Relaxed structures: SnWO5

Hydrostatic pressure was applied to SnWO5. The atoms and the lattice relaxed at each pressure.

SnWO5 (Cc), relaxed in PBEsol (VASP):
{"group": "Cc", "cell": {"a": 13.077, "b": 4.853, "c": 5.503, "beta": 105.11}, "sites": [["O", "4a", 0.1019, 0.3912, 0.4283], ["O", "4a", 0.2143, 0.0921, 0.1267], ["O", "4a", 0.3054, 0.4373, 0.8882], ["O", "4a", 0.3901, 0.0468, 0.523], ["O", "4a", 0.4891, 0.3904, 0.2603], ["Sn", "4a", 0.14, 0.2633, 0.7755], ["W", "4a", 0.3591, 0.2572, 0.248]]}

SnWO5 (Cc), relaxed in MS2 (VASP):
{"group": "Cc", "cell": {"a": 13.028, "b": 4.84, "c": 5.504, "beta": 105.17}, "sites": [["O", "4a", 0.1022, 0.3936, 0.4297], ["O", "4a", 0.2141, 0.0906, 0.1261], ["O", "4a", 0.3048, 0.4356, 0.8872], ["O", "4a", 0.3905, 0.0488, 0.5242], ["O", "4a", 0.489, 0.391, 0.2589], ["Sn", "4a", 0.1404, 0.2636, 0.7747], ["W", "4a", 0.3591, 0.2573, 0.2493]]}

SnWO5 (Cc), at 2 GPa, relaxed in r2SCAN (VASP):
{"group": "Cc", "cell": {"a": 12.982, "b": 4.818, "c": 5.5, "beta": 105.59}, "sites": [["O", "4a", 0.1016, 0.3942, 0.4262], ["O", "4a", 0.2141, 0.09, 0.1253], ["O", "4a", 0.3045, 0.4339, 0.8847], ["O", "4a", 0.3922, 0.0521, 0.5305], ["O", "4a", 0.489, 0.3958, 0.259], ["Sn", "4a", 0.1391, 0.2613, 0.7715], ["W", "4a", 0.3595, 0.2575, 0.2529]]}

SnWO5 (Cc), at 2 GPa, relaxed in PBEsol (VASP):
{"group": "Cc", "cell": {"a": 13.014, "b": 4.82, "c": 5.475, "beta": 105.5}, "sites": [["O", "4a", 0.1006, 0.3901, 0.4225], ["O", "4a", 0.2143, 0.0917, 0.1276], ["O", "4a", 0.3049, 0.4342, 0.8874], ["O", "4a", 0.3916, 0.0496, 0.5294], ["O", "4a", 0.4895, 0.3955, 0.2609], ["Sn", "4a", 0.1395, 0.262, 0.772], ["W", "4a", 0.3596, 0.2577, 0.2503]]}

SnWO5 (Cc), at 2 GPa, relaxed in MS2 (VASP):
{"group": "Cc", "cell": {"a": 12.973, "b": 4.809, "c": 5.478, "beta": 105.51}, "sites": [["O", "4a", 0.101, 0.3924, 0.4245], ["O", "4a", 0.2141, 0.0902, 0.1268], ["O", "4a", 0.3044, 0.433, 0.8866], ["O", "4a", 0.3919, 0.0511, 0.5299], ["O", "4a", 0.4892, 0.3958, 0.2596], ["Sn", "4a", 0.1398, 0.2623, 0.7716], ["W", "4a", 0.3595, 0.2577, 0.2511]]}

SnWO5 (Cc), at 4 GPa, relaxed in r2SCAN (VASP):
{"group": "Cc", "cell": {"a": 12.931, "b": 4.791, "c": 5.476, "beta": 105.89}, "sites": [["O", "4a", 0.1006, 0.3931, 0.4216], ["O", "4a", 0.214, 0.0899, 0.126], ["O", "4a", 0.3041, 0.4316, 0.8842], ["O", "4a", 0.3934, 0.054, 0.5353], ["O", "4a", 0.4893, 0.3996, 0.2596], ["Sn", "4a", 0.1387, 0.2603, 0.7688], ["W", "4a", 0.3599, 0.2578, 0.2545]]}

SnWO5 (Cc), at 4 GPa, relaxed in PBEsol (VASP):
{"group": "Cc", "cell": {"a": 12.96, "b": 4.791, "c": 5.45, "beta": 105.88}, "sites": [["O", "4a", 0.0995, 0.3888, 0.4171], ["O", "4a", 0.2142, 0.0916, 0.1282], ["O", "4a", 0.3044, 0.4314, 0.8866], ["O", "4a", 0.393, 0.0521, 0.5352], ["O", "4a", 0.4898, 0.3997, 0.2618], ["Sn", "4a", 0.139, 0.261, 0.7688], ["W", "4a", 0.36, 0.2581, 0.2524]]}

SnWO5 (Cc), at 4 GPa, relaxed in MS2 (VASP):
{"group": "Cc", "cell": {"a": 12.922, "b": 4.783, "c": 5.454, "beta": 105.89}, "sites": [["O", "4a", 0.1001, 0.391, 0.4194], ["O", "4a", 0.2141, 0.0903, 0.1272], ["O", "4a", 0.304, 0.4304, 0.8858], ["O", "4a", 0.3932, 0.0534, 0.5353], ["O", "4a", 0.4895, 0.3996, 0.2604], ["Sn", "4a", 0.1393, 0.2615, 0.7686], ["W", "4a", 0.3599, 0.2581, 0.2532]]}

SnWO5 (Cc), at 6 GPa, relaxed in r2SCAN (VASP) (doubtful):
{"group": "Cc", "cell": {"a": 12.884, "b": 4.768, "c": 5.454, "beta": 106.18}, "sites": [["O", "4a", 0.0997, 0.392, 0.4173], ["O", "4a", 0.214, 0.0899, 0.1264], ["O", "4a", 0.3038, 0.4295, 0.8837], ["O", "4a", 0.3944, 0.0558, 0.5399], ["O", "4a", 0.4895, 0.4029, 0.2603], ["Sn", "4a", 0.1383, 0.2595, 0.7663], ["W", "4a", 0.3603, 0.2581, 0.2561]]}

SnWO5 (Cc), at 6 GPa, relaxed in PBEsol (VASP):
{"group": "Cc", "cell": {"a": 12.913, "b": 4.767, "c": 5.425, "beta": 106.25}, "sites": [["O", "4a", 0.0986, 0.3875, 0.412], ["O", "4a", 0.2142, 0.0917, 0.1286], ["O", "4a", 0.3041, 0.4288, 0.8857], ["O", "4a", 0.3941, 0.0543, 0.5406], ["O", "4a", 0.4901, 0.4032, 0.2627], ["Sn", "4a", 0.1385, 0.2601, 0.7658], ["W", "4a", 0.3604, 0.2585, 0.2545]]}

SnWO5 (Cc), at 6 GPa, relaxed in MS2 (VASP):
{"group": "Cc", "cell": {"a": 12.877, "b": 4.76, "c": 5.431, "beta": 106.22}, "sites": [["O", "4a", 0.0992, 0.3898, 0.4147], ["O", "4a", 0.214, 0.0904, 0.1276], ["O", "4a", 0.3037, 0.4282, 0.8852], ["O", "4a", 0.3943, 0.0553, 0.5402], ["O", "4a", 0.4898, 0.4029, 0.2613], ["Sn", "4a", 0.1388, 0.2606, 0.7659], ["W", "4a", 0.3602, 0.2584, 0.2551]]}
